Relaxed structures: Bi2Sb2Te3Se3

Biaxial strain was applied to a sheet of Bi2Sb2Te3Se3 in its plane. Positive strain is tensile. Only the atoms relaxed in the strained cells.

A sheet of Bi2Sb2Te3Se3, -1.6% biaxial strain in its plane, relaxed in PBE (GPAW):
10
Lattice="0 -7.2145 0 4.1697 0 0 0 0 20.2306" pbc="T T F"
Te 0 -0.062 6.232
Se 2.085 -3.55 6.611
Sb 0 -2.373 8.041
Bi 2.085 -6.063 8.134
Se 2.085 -1.223 10.051
Te 0 -4.75 10.156
Bi 0 -0.071 11.958
Sb 2.085 -3.685 12.327
Se 2.085 -6.047 13.607
Te 0 -2.481 14.036

A sheet of Bi2Sb2Te3Se3, -0.8% biaxial strain in its plane, relaxed in PBE (GPAW):
10
Lattice="0 -7.2731 0 4.2036 0 0 0 0 20.2306" pbc="T T F"
Te 0 -0.071 6.26
Se 2.102 -3.571 6.642
Bi 2.102 -6.112 8.141
Sb 0 -2.394 8.061
Se 2.102 -1.221 10.058
Te 0 -4.798 10.15
Bi 0 -0.067 11.954
Sb 2.102 -3.721 12.302
Se 2.102 -6.087 13.585
Te 0 -2.509 13.998

A sheet of Bi2Sb2Te3Se3, +0.8% biaxial strain in its plane, relaxed in PBE (GPAW):
10
Lattice="0 -7.3904 0 4.2714 0 0 0 0 20.2306" pbc="T T F"
Te 0 -0.087 6.316
Se 2.136 -3.613 6.699
Sb 0 -2.435 8.089
Bi 2.136 -6.214 8.163
Te 0 -4.895 10.14
Se 2.136 -1.21 10.067
Bi 0 -0.056 11.941
Sb 2.136 -3.798 12.266
Se 2.136 -6.17 13.545
Te 0 -2.567 13.928

A sheet of Bi2Sb2Te3Se3, +1.6% biaxial strain in its plane, relaxed in PBE (GPAW):
10
Lattice="0 -7.4491 0 4.3053 0 0 0 0 20.2306" pbc="T T F"
Te 0 -0.097 6.343
Se 2.153 -3.632 6.725
Sb 0 -2.453 8.098
Bi 2.153 -6.267 8.176
Te 0 -4.945 10.135
Se 2.153 -1.2 10.07
Bi 0 -0.05 11.931
Sb 2.153 -3.838 12.253
Se 2.153 -6.212 13.526
Te 0 -2.599 13.896
